Relaxed structures: W2MoSiC4

Biaxial strain was applied to W2MoSiC4 in the (0001) plane. Positive strain is tensile. Indices refer to the conventional cell of the ordered crystal (P3m1). The atoms and the rest of the lattice relaxed, so that the only stress is the imposed one.

W2MoSiC4 (P3m1), relaxed in r2SCAN:
{"group": "P3m1", "cell": {"a": 3.117, "c": 22.985}, "sites": [["C", "1a", 0, 0, 0.3751], ["C", "1a", 0, 0, 0.8713], ["C", "1b", "1/3", "2/3", 0.0045], ["C", "1b", "1/3", "2/3", 0.2415], ["C", "1b", "1/3", "2/3", 0.5046], ["C", "1b", "1/3", "2/3", 0.763], ["C", "1c", "2/3", "1/3", 0.1326], ["C", "1c", "2/3", "1/3", 0.6336], ["Mo", "1b", "1/3", "2/3", 0.0918], ["Mo", "1b", "1/3", "2/3", 0.592], ["Si", "1b", "1/3", "2/3", 0.8462], ["Si", "1c", "2/3", "1/3", 0.2169], ["W", "1a", 0, 0, 0.462], ["W", "1a", 0, 0, 0.964], ["W", "1b", "1/3", "2/3", 0.3334], ["W", "1c", "2/3", "1/3", 0.7195]]}

W2MoSiC4 (P3m1), relaxed in PBEsol:
{"group": "P3m1", "cell": {"a": 3.093, "c": 23.022}, "sites": [["C", "1a", 0, 0, 0.3752], ["C", "1a", 0, 0, 0.8717], ["C", "1b", "1/3", "2/3", 0.0048], ["C", "1b", "1/3", "2/3", 0.2419], ["C", "1b", "1/3", "2/3", 0.5049], ["C", "1b", "1/3", "2/3", 0.7634], ["C", "1c", "2/3", "1/3", 0.1328], ["C", "1c", "2/3", "1/3", 0.6336], ["Mo", "1b", "1/3", "2/3", 0.0915], ["Mo", "1b", "1/3", "2/3", 0.5918], ["Si", "1b", "1/3", "2/3", 0.8463], ["Si", "1c", "2/3", "1/3", 0.2168], ["W", "1a", 0, 0, 0.4617], ["W", "1a", 0, 0, 0.9635], ["W", "1b", "1/3", "2/3", 0.3329], ["W", "1c", "2/3", "1/3", 0.7193]]}

W2MoSiC4 (P3m1), -1% biaxial strain in the (0001) plane, relaxed in r2SCAN:
{"group": "P3m1", "cell": {"a": 3.085, "c": 23.159}, "sites": [["C", "1a", 0, 0, 0.3751], ["C", "1a", 0, 0, 0.8714], ["C", "1b", "1/3", "2/3", 0.0048], ["C", "1b", "1/3", "2/3", 0.2414], ["C", "1b", "1/3", "2/3", 0.5048], ["C", "1b", "1/3", "2/3", 0.7638], ["C", "1c", "2/3", "1/3", 0.1331], ["C", "1c", "2/3", "1/3", 0.6343], ["Mo", "1b", "1/3", "2/3", 0.0915], ["Mo", "1b", "1/3", "2/3", 0.5916], ["Si", "1b", "1/3", "2/3", 0.8464], ["Si", "1c", "2/3", "1/3", 0.2167], ["W", "1a", 0, 0, 0.4613], ["W", "1a", 0, 0, 0.9636], ["W", "1b", "1/3", "2/3", 0.3326], ["W", "1c", "2/3", "1/3", 0.7197]]}

W2MoSiC4 (P3m1), -1% biaxial strain in the (0001) plane, relaxed in PBEsol:
{"group": "P3m1", "cell": {"a": 3.062, "c": 23.199}, "sites": [["C", "1a", 0, 0, 0.3752], ["C", "1a", 0, 0, 0.8719], ["C", "1b", "1/3", "2/3", 0.005], ["C", "1b", "1/3", "2/3", 0.2419], ["C", "1b", "1/3", "2/3", 0.505], ["C", "1b", "1/3", "2/3", 0.7642], ["C", "1c", "2/3", "1/3", 0.1333], ["C", "1c", "2/3", "1/3", 0.6343], ["Mo", "1b", "1/3", "2/3", 0.0912], ["Mo", "1b", "1/3", "2/3", 0.5913], ["Si", "1b", "1/3", "2/3", 0.8464], ["Si", "1c", "2/3", "1/3", 0.2166], ["W", "1a", 0, 0, 0.461], ["W", "1a", 0, 0, 0.963], ["W", "1b", "1/3", "2/3", 0.3322], ["W", "1c", "2/3", "1/3", 0.7195]]}

W2MoSiC4 (P3m1), -2% biaxial strain in the (0001) plane, relaxed in r2SCAN:
{"group": "P3m1", "cell": {"a": 3.054, "c": 23.321}, "sites": [["C", "1a", 0, 0, 0.3751], ["C", "1a", 0, 0, 0.8716], ["C", "1b", "1/3", "2/3", 0.005], ["C", "1b", "1/3", "2/3", 0.2414], ["C", "1b", "1/3", "2/3", 0.505], ["C", "1b", "1/3", "2/3", 0.7646], ["C", "1c", "2/3", "1/3", 0.1336], ["C", "1c", "2/3", "1/3", 0.6348], ["Mo", "1b", "1/3", "2/3", 0.0912], ["Mo", "1b", "1/3", "2/3", 0.5911], ["Si", "1b", "1/3", "2/3", 0.8464], ["Si", "1c", "2/3", "1/3", 0.2166], ["W", "1a", 0, 0, 0.4607], ["W", "1a", 0, 0, 0.9631], ["W", "1b", "1/3", "2/3", 0.3319], ["W", "1c", "2/3", "1/3", 0.7198]]}

W2MoSiC4 (P3m1), -2% biaxial strain in the (0001) plane, relaxed in PBEsol:
{"group": "P3m1", "cell": {"a": 3.031, "c": 23.365}, "sites": [["C", "1a", 0, 0, 0.3753], ["C", "1a", 0, 0, 0.8721], ["C", "1b", "1/3", "2/3", 0.0053], ["C", "1b", "1/3", "2/3", 0.2421], ["C", "1b", "1/3", "2/3", 0.5053], ["C", "1b", "1/3", "2/3", 0.7649], ["C", "1c", "2/3", "1/3", 0.1339], ["C", "1c", "2/3", "1/3", 0.6348], ["Mo", "1b", "1/3", "2/3", 0.0909], ["Mo", "1b", "1/3", "2/3", 0.5909], ["Si", "1b", "1/3", "2/3", 0.8463], ["Si", "1c", "2/3", "1/3", 0.2164], ["W", "1a", 0, 0, 0.4604], ["W", "1a", 0, 0, 0.9625], ["W", "1b", "1/3", "2/3", 0.3315], ["W", "1c", "2/3", "1/3", 0.7196]]}

W2MoSiC4 (P3m1), -3% biaxial strain in the (0001) plane, relaxed in r2SCAN:
{"group": "P3m1", "cell": {"a": 3.023, "c": 23.473}, "sites": [["C", "1a", 0, 0, 0.3752], ["C", "1a", 0, 0, 0.8717], ["C", "1b", "1/3", "2/3", 0.0053], ["C", "1b", "1/3", "2/3", 0.2416], ["C", "1b", "1/3", "2/3", 0.5052], ["C", "1b", "1/3", "2/3", 0.7652], ["C", "1c", "2/3", "1/3", 0.1341], ["C", "1c", "2/3", "1/3", 0.6353], ["Mo", "1b", "1/3", "2/3", 0.091], ["Mo", "1b", "1/3", "2/3", 0.5908], ["Si", "1b", "1/3", "2/3", 0.8463], ["Si", "1c", "2/3", "1/3", 0.2164], ["W", "1a", 0, 0, 0.4602], ["W", "1a", 0, 0, 0.9626], ["W", "1b", "1/3", "2/3", 0.3314], ["W", "1c", "2/3", "1/3", 0.7198]]}

W2MoSiC4 (P3m1), -3% biaxial strain in the (0001) plane, relaxed in PBEsol:
{"group": "P3m1", "cell": {"a": 3.0, "c": 23.521}, "sites": [["C", "1a", 0, 0, 0.3754], ["C", "1a", 0, 0, 0.8722], ["C", "1b", "1/3", "2/3", 0.0056], ["C", "1b", "1/3", "2/3", 0.2423], ["C", "1b", "1/3", "2/3", 0.5055], ["C", "1b", "1/3", "2/3", 0.7655], ["C", "1c", "2/3", "1/3", 0.1344], ["C", "1c", "2/3", "1/3", 0.6353], ["Mo", "1b", "1/3", "2/3", 0.0907], ["Mo", "1b", "1/3", "2/3", 0.5905], ["Si", "1b", "1/3", "2/3", 0.8461], ["Si", "1c", "2/3", "1/3", 0.2162], ["W", "1a", 0, 0, 0.4599], ["W", "1a", 0, 0, 0.962], ["W", "1b", "1/3", "2/3", 0.3309], ["W", "1c", "2/3", "1/3", 0.7195]]}

W2MoSiC4 (P3m1), -3% biaxial strain in the (0001) plane, other dimensions held, relaxed in r2SCAN:
{"group": "P3m1", "cell": {"a": 3.023, "c": 22.985}, "sites": [["C", "1a", 0, 0, 0.3748], ["C", "1a", 0, 0, 0.8716], ["C", "1b", "1/3", "2/3", 0.0054], ["C", "1b", "1/3", "2/3", 0.2408], ["C", "1b", "1/3", "2/3", 0.5051], ["C", "1b", "1/3", "2/3", 0.7653], ["C", "1c", "2/3", "1/3", 0.1339], ["C", "1c", "2/3", "1/3", 0.635], ["Mo", "1b", "1/3", "2/3", 0.0913], ["Mo", "1b", "1/3", "2/3", 0.5912], ["Si", "1b", "1/3", "2/3", 0.8467], ["Si", "1c", "2/3", "1/3", 0.2163], ["W", "1a", 0, 0, 0.4605], ["W", "1a", 0, 0, 0.9628], ["W", "1b", "1/3", "2/3", 0.3312], ["W", "1c", "2/3", "1/3", 0.7202]]}

W2MoSiC4 (P3m1), -3% biaxial strain in the (0001) plane, other dimensions held, relaxed in PBEsol:
{"group": "P3m1", "cell": {"a": 3.0, "c": 23.022}, "sites": [["C", "1a", 0, 0, 0.3749], ["C", "1a", 0, 0, 0.872], ["C", "1b", "1/3", "2/3", 0.0056], ["C", "1b", "1/3", "2/3", 0.2414], ["C", "1b", "1/3", "2/3", 0.5054], ["C", "1b", "1/3", "2/3", 0.7656], ["C", "1c", "2/3", "1/3", 0.1342], ["C", "1c", "2/3", "1/3", 0.635], ["Mo", "1b", "1/3", "2/3", 0.091], ["Mo", "1b", "1/3", "2/3", 0.5909], ["Si", "1b", "1/3", "2/3", 0.8465], ["Si", "1c", "2/3", "1/3", 0.2162], ["W", "1a", 0, 0, 0.4602], ["W", "1a", 0, 0, 0.9623], ["W", "1b", "1/3", "2/3", 0.3308], ["W", "1c", "2/3", "1/3", 0.7199]]}
